Relaxed structures: Mg5In6Al

One point defect at a time was put into Mg5In6Al: Al-on-Mg antisite (site 3 of 3); In vacancy (next to 1 Al, 4 In and 7 Mg); Mg-on-In antisite (next to 1 Al, 4 In and 7 Mg). The perfect cell has 36 atoms. Its lattice was held, and the atoms relaxed.

A neutral Al-on-Mg antisite (site 3 of 3) in Mg5In6Al (Immm), 36-atom cell, relaxed in r2SCAN:
{"group": "Imm2", "cell": {"a": 8.725, "b": 13.609, "c": 13.609}, "sites": [["Al", "2b", 0, 0.5, 0.1694], ["Al", "2b", 0, 0.5, 0.4993], ["Al", "4d", 0, 0.1674, 0.4988], ["In", "4c", 0.2484, 0.5, 0.0011], ["In", "4c", 0.2493, 0, 0.8325], ["In", "4c", 0.25, 0, 0.166], ["In", "8e", 0.2483, 0.1671, 0.9998], ["In", "8e", 0.2497, 0.1667, 0.3341], ["In", "8e", 0.2499, 0.3342, 0.1665], ["Mg", "2a", 0, 0, 0.0002], ["Mg", "2a", 0, 0, 0.3402], ["Mg", "2a", 0, 0, 0.6598], ["Mg", "2b", 0, 0.5, 0.8317], ["Mg", "4d", 0, 0.1666, 0.1685], ["Mg", "4d", 0, 0.1677, 0.8323], ["Mg", "4d", 0, 0.3341, 0.6592], ["Mg", "4d", 0, 0.3363, 0.3373], ["Mg", "4d", 0, 0.3366, 0.0033]]}

A neutral Al-on-Mg antisite (site 3 of 3) in Mg5In6Al (Immm), 36-atom cell, relaxed in PBEsol:
{"group": "Imm2", "cell": {"a": 8.639, "b": 13.615, "c": 13.606}, "sites": [["Al", "2a", 0, 0, 0.501], ["Al", "2a", 0, 0, 0.8312], ["Al", "4d", 0, 0.3328, 0.5007], ["In", "4c", 0.2488, 0, 0.9988], ["In", "4c", 0.2497, 0, 0.3342], ["In", "4c", 0.2498, 0.5, 0.1675], ["In", "8e", 0.2489, 0.3328, 0.0003], ["In", "8e", 0.2492, 0.3331, 0.6656], ["In", "8e", 0.2499, 0.1656, 0.8337], ["Mg", "2a", 0, 0, 0.168], ["Mg", "2b", 0, 0.5, 0.3389], ["Mg", "2b", 0, 0.5, 0.6608], ["Mg", "2b", 0, 0.5, 0], ["Mg", "4d", 0, 0.1639, 0.9972], ["Mg", "4d", 0, 0.164, 0.6635], ["Mg", "4d", 0, 0.1662, 0.3395], ["Mg", "4d", 0, 0.3326, 0.1676], ["Mg", "4d", 0, 0.3331, 0.8318]]}

A neutral In vacancy (next to 1 Al, 4 In and 7 Mg) in Mg5In6Al (Immm), 36-atom cell, relaxed in r2SCAN:
35
Lattice="0 -8.7248 0 6.8045 4.3624 6.8043 -6.8045 4.3624 6.8043" pbc="T T T"
In -0.019 -6.536 2.256
In -0.026 -2.179 2.278
Mg 2.268 0.007 2.29
Mg -0.013 -4.379 4.512
In 2.268 -2.198 4.495
In -2.379 2.191 4.452
In -2.214 -2.18 4.597
Mg -4.536 0.003 4.628
Mg -0.012 0.004 4.617
Mg 4.548 0.004 4.617
In 2.268 2.156 4.572
Mg -2.255 -4.357 6.811
Mg 6.792 -4.357 6.811
In -4.536 -2.196 6.809
Al -2.25 0.001 6.808
Al 2.268 -0.019 6.805
Al 6.787 0.001 6.808
In -4.536 2.182 6.822
In -0.065 2.191 6.76
In 4.601 2.191 6.76
Mg 2.268 4.346 6.799
In 0.13 -2.18 6.876
In 4.406 -2.18 6.876
Mg -4.536 -0.012 8.983
Mg 0.061 -0.016 8.979
Mg 4.475 -0.016 8.979
In -2.249 -2.173 9.061
In -2.242 2.183 9.083
In 2.268 2.189 9.067
Mg 0.052 4.387 9.094
Mg 4.484 4.387 9.094
Mg -2.256 -0.016 11.317
Mg 2.268 0.011 11.319
In 0.111 6.553 11.257
In -0.054 2.183 11.401

A neutral In vacancy (next to 1 Al, 4 In and 7 Mg) in Mg5In6Al (Immm), 36-atom cell, relaxed in PBEsol:
35
Lattice="0 -8.6391 0 6.8076 4.3195 6.803 -6.8076 4.3195 6.803" pbc="T T T"
In -0.017 -6.471 2.25
In -0.039 -2.162 2.269
Mg 2.269 0.004 2.284
Mg -0.013 -4.333 4.513
In 2.269 -2.17 4.493
In -2.361 2.165 4.48
In -2.226 -2.159 4.587
Mg -4.538 0.011 4.612
Mg -0.013 0.004 4.6
Mg 4.552 0.004 4.6
In 2.269 2.138 4.568
Mg -2.251 -4.313 6.81
Mg 6.789 -4.313 6.81
In -4.538 -2.171 6.802
Al -2.245 -0.004 6.807
Al 2.269 -0.015 6.804
Al 6.784 -0.004 6.807
In -4.538 2.161 6.827
In -0.047 2.165 6.77
In 4.585 2.165 6.77
Mg 2.269 4.317 6.806
In 0.122 -2.155 6.86
In 4.417 -2.155 6.86
Mg -4.538 -0.009 8.992
Mg 0.081 -0.038 8.994
Mg 4.458 -0.038 8.994
In -2.253 -2.151 9.053
In -2.23 2.158 9.072
In 2.269 2.167 9.065
Mg 0.066 4.363 9.091
Mg 4.472 4.363 9.091
Mg -2.256 -0.013 11.316
Mg 2.269 -0.005 11.315
In 0.092 6.484 11.283
In -0.043 2.16 11.39

A neutral Mg-on-In antisite (next to 1 Al, 4 In and 7 Mg) in Mg5In6Al (Immm), 36-atom cell, relaxed in r2SCAN:
36
Lattice="0 -8.7248 0 6.8045 4.3624 6.8043 -6.8045 4.3624 6.8043" pbc="T T T"
In -0.004 -6.546 2.258
In 0.015 -2.174 2.273
Mg -2.264 -0.035 2.291
Mg 2.268 0.001 2.293
Mg -0.001 -4.37 4.515
In 2.268 -2.189 4.539
In -2.34 2.198 4.462
In 2.268 2.169 4.546
In -2.227 -2.176 4.586
Mg -4.536 -0.02 4.624
Mg 0.001 -0.004 4.637
Mg 4.535 -0.004 4.637
In -4.536 -2.198 6.82
Al -2.269 0.012 6.797
Al 2.268 -0.008 6.826
In -4.536 2.193 6.799
In -0.038 2.19 6.767
In 4.574 2.19 6.767
Mg 2.268 4.326 6.796
Mg -2.266 4.358 6.802
Mg 6.802 4.358 6.802
In 0.063 -2.208 6.867
In 4.473 -2.208 6.867
Mg 2.268 -2.158 9.05
Mg -4.536 -0.003 8.982
Mg -0.021 0.04 8.98
Mg 4.557 0.04 8.98
In -2.264 -2.184 9.063
In -2.283 2.189 9.077
In 2.268 2.178 9.059
Mg -0.004 4.327 9.095
Mg -2.267 -0.008 11.32
Mg 2.268 0.051 11.326
In 0.072 6.561 11.266
In -0.041 2.186 11.391
Al 0.001 4.374 13.601

A neutral Mg-on-In antisite (next to 1 Al, 4 In and 7 Mg) in Mg5In6Al (Immm), 36-atom cell, relaxed in PBEsol:
36
Lattice="0 -8.6391 0 6.8076 4.3195 6.803 -6.8076 4.3195 6.803" pbc="T T T"
In -0.007 -6.482 2.252
In 0.019 -2.154 2.266
Mg -2.265 -0.037 2.287
Mg 2.269 0.002 2.288
Mg -0.001 -4.326 4.519
In 2.269 -2.165 4.546
In 2.269 2.15 4.546
In -2.337 2.173 4.47
In -2.228 -2.155 4.59
Mg -4.538 -0.027 4.614
Mg 0.001 -0.003 4.622
Mg 4.538 -0.003 4.622
In -4.538 -2.178 6.82
Al -2.268 0.008 6.795
Al 2.269 0.006 6.822
In -4.538 2.171 6.794
In -0.039 2.167 6.766
In 4.577 2.167 6.766
Mg -2.266 4.314 6.8
Mg 2.269 4.282 6.796
Mg 6.805 4.314 6.8
In 0.062 -2.182 6.863
In 4.477 -2.182 6.863
Mg 2.269 -2.137 9.047
Mg -4.538 -0.005 8.991
Mg -0.019 0.043 8.992
Mg 4.558 0.043 8.992
In -2.262 -2.162 9.055
In -2.289 2.166 9.07
In 2.269 2.158 9.055
Mg -0.004 4.282 9.091
Mg -2.268 -0.006 11.322
Mg 2.269 0.052 11.328
In 0.067 6.492 11.273
In -0.041 2.165 11.393
Al -0.001 4.328 13.598
